Relaxed structures: Ru5Rh

In Ru5Rh, every Ru atom was replaced by Co or Ir. Each began in the structure of Ru5Rh, and the atoms and the lattice relaxed within its symmetry.

Ir5Rh (Pmm2), relaxed in PBE:
{"group": "Pmm2", "cell": {"a": 2.745, "b": 13.347, "c": 4.742}, "sites": [["Ir", "1a", 0, 0, 0.6656], ["Ir", "1b", 0, 0.5, 0.3341], ["Ir", "1c", 0.5, 0, 0.1656], ["Ir", "1d", 0.5, 0.5, 0.8345], ["Ir", "2g", 0, 0.1666, 0.3336], ["Ir", "2g", 0, 0.3339, 0.6669], ["Ir", "2h", 0.5, 0.3324, 0.1667], ["Rh", "2h", 0.5, 0.166, 0.8329]]}

Co5Rh (Pmm2), held on the lattice of Ru5Rh, spin-polarized, relaxed in PBE:
{"group": "Pmm2", "cell": {"a": 2.722, "b": 12.891, "c": 4.719}, "sites": [["Co", "1a", 0, 0, 0.6555], ["Co", "1b", 0, 0.5, 0.3319], ["Co", "1c", 0.5, 0, 0.1769], ["Co", "1d", 0.5, 0.5, 0.8377], ["Co", "2g", 0, 0.1673, 0.3333], ["Co", "2g", 0, 0.3383, 0.6634], ["Co", "2h", 0.5, 0.337, 0.1721], ["Rh", "2h", 0.5, 0.1688, 0.8302]]}
